Relaxed structures: CdCl2

One point defect at a time was put into a sheet of strained CdCl2: Cl vacancy; Cd vacancy. The perfect cell has 36 atoms. Its lattice was held, and the atoms relaxed.

A sheet of CdCl2, under +0.8% of biaxial strain in its plane, relaxed in PBEsol (VASP):
36
Lattice="11.537 6.6609 0 -11.537 6.6609 0 0 0 15.8807" pbc="T T F"
Cl -3.846 2.22 6.519
Cl 0 2.22 6.519
Cl 3.846 2.22 6.519
Cl -9.614 5.551 6.519
Cl -5.768 5.551 6.519
Cl -1.923 5.551 6.519
Cl 1.923 5.551 6.519
Cl 5.768 5.551 6.519
Cl 9.614 5.551 6.519
Cl -3.846 8.881 6.519
Cl 0 8.881 6.519
Cl 3.846 8.881 6.519
Cd 0 0 7.94
Cd -5.768 3.33 7.94
Cd -1.923 3.33 7.94
Cd 1.923 3.33 7.94
Cd 5.768 3.33 7.94
Cd -7.691 6.661 7.94
Cd -3.846 6.661 7.94
Cd 0 6.661 7.94
Cd 3.846 6.661 7.94
Cd 7.691 6.661 7.94
Cd -1.923 9.991 7.94
Cd 1.923 9.991 7.94
Cl -1.923 1.11 9.362
Cl 1.923 1.11 9.362
Cl -7.691 4.441 9.362
Cl -3.846 4.441 9.362
Cl 0 4.441 9.362
Cl 3.846 4.441 9.362
Cl 7.691 4.441 9.362
Cl -5.768 7.771 9.362
Cl -1.923 7.771 9.362
Cl 1.923 7.771 9.362
Cl 5.768 7.771 9.362
Cl 0 11.101 9.362

A neutral Cl vacancy in a sheet of CdCl2, under +0.8% of biaxial strain in its plane, 36-atom cell, spin-polarized, relaxed in PBEsol (VASP):
35
Lattice="11.537 6.6609 0 -11.537 6.6609 0 0 0 15.8807" pbc="T T F"
Cl -0.056 2.253 6.403
Cl 3.902 2.253 6.403
Cl 1.923 12.147 6.403
Cl 1.923 5.534 6.546
Cl -5.783 5.559 6.546
Cl 9.628 5.559 6.546
Cl -1.936 5.564 6.558
Cl 5.781 5.564 6.558
Cl -3.828 8.886 6.558
Cl -0.005 8.863 6.558
Cl 3.85 8.863 6.558
Cl 7.674 8.886 6.558
Cd 0.106 0.061 7.852
Cd 1.923 3.208 7.852
Cd -1.936 3.338 7.945
Cd 5.781 3.338 7.945
Cd -7.797 6.722 7.852
Cd 1.923 9.977 7.945
Cd -5.794 3.351 7.98
Cd 0.005 6.628 7.98
Cd 3.84 6.628 7.98
Cd -3.877 6.673 7.98
Cd 7.722 6.673 7.98
Cd -1.897 10.012 7.98
Cl -1.829 1.12 9.347
Cl 0.039 4.354 9.347
Cl 3.807 4.354 9.347
Cl -7.747 4.518 9.347
Cl -5.863 7.78 9.347
Cl 0.055 11.178 9.347
Cl -3.859 4.448 9.391
Cl 7.705 4.448 9.391
Cl -1.923 7.771 9.388
Cl 1.923 7.755 9.391
Cl 5.768 7.771 9.388

A neutral Cd vacancy in a sheet of CdCl2, under +0.8% of biaxial strain in its plane, 36-atom cell, spin-polarized, relaxed in PBEsol (VASP):
35
Lattice="11.537 6.6609 0 -11.537 6.6609 0 0 0 15.8807" pbc="T T F"
Cl -3.888 2.245 6.503
Cl 3.888 2.245 6.503
Cl 0 2.373 6.476
Cl -9.482 5.474 6.476
Cl -1.94 5.538 6.526
Cl 1.94 5.538 6.526
Cl 9.482 5.474 6.476
Cl -5.771 5.572 6.526
Cl 5.771 5.572 6.526
Cl 0 8.832 6.503
Cl -3.826 8.873 6.526
Cl 3.826 8.873 6.526
Cd -5.768 3.33 7.94
Cd -1.894 3.281 7.94
Cd 1.894 3.281 7.94
Cd 5.768 3.33 7.94
Cd -7.749 6.661 7.94
Cd -3.846 6.661 7.94
Cd 0 6.661 7.94
Cd 3.846 6.661 7.94
Cd 7.749 6.661 7.94
Cd -1.894 10.041 7.94
Cd 1.894 10.041 7.94
Cl -2.055 1.187 9.405
Cl 2.055 1.187 9.405
Cl -7.649 4.416 9.378
Cl -3.826 4.449 9.354
Cl 3.826 4.449 9.354
Cl 7.649 4.416 9.378
Cl 0 4.489 9.378
Cl -5.771 7.75 9.354
Cl 5.771 7.75 9.354
Cl -1.94 7.784 9.354
Cl 1.94 7.784 9.354
Cl 0 10.949 9.405
